Computed properties of LiAlS2 (I-42d)

LiAlS2 was modelled from CuBS2 (I-42d) by replacing Cu by Ag, then replacing Ag by Li, then replacing B by Al.

How was it computed?
Structure relaxed by PBE in the program GPAW. Also run on that structure: r2SCAN (VASP). Relaxed separately: the machine-learned potential PET-OMAD-S.

Computing times, on virtual CPUs of a shared server
Method | k-points | One run
PBE (GPAW) | 7×7×7 | 2.1 min on 2 CPUs
r2SCAN (VASP) | 7×7×7 | not given
PET-OMAD-S | n/a | under 1 s on 1 CPU
One run is the wall time to compute the 8-atom cell from scratch, at fixed geometry with those k-points, plus any analysis of its bands, orbitals and charges, which differs between methods.

The formation energy's elemental references include the S8 molecule.

Where are the atoms?
The crystal is tetragonal (I-42d). Its primitive cell in POSCAR format:
LiAlS2
1.0
-2.8077 2.8077 5.138
2.8077 -2.8077 5.138
2.8077 2.8077 -5.138
Al S Li
2 4 2
Direct
0.5 0.5 0
0.25 0.75 0.5
0.875 0.8478 0.4728
0.1522 0.625 0.0272
0.375 0.4022 0.5272
0.5978 0.125 0.9728
0.75 0.25 0.5
0 0 0

Li has 4 S at 2.46 Å; Al has 4 S at 2.28 Å.

What does the calculation predict?
Property | PBE | PET-OMAD-S | r2SCAN
Band gap (eV) | 3.62 | n/a | 4.05
Formation energy (eV/atom) | −1.294 | −1.284 | n/a
Volume per atom (Å³) | 20.25 | 19.53 | n/a
Bulk modulus (GPa) | 47 | 46 | n/a
Harmonic-mean electron mass (m_e) | 0.443 | n/a | n/a
Harmonic-mean hole mass (m_e) | 0.71 | n/a | n/a
Shear modulus (GPa) | 22 | 22 | n/a
Debye temperature from elasticity (K) | 408 | 397 | n/a

In PBE the gap is direct; the valence edge is mainly S p.

What is known of its stability?
At 0 K, PBE finds no imaginary vibration at the zone centre.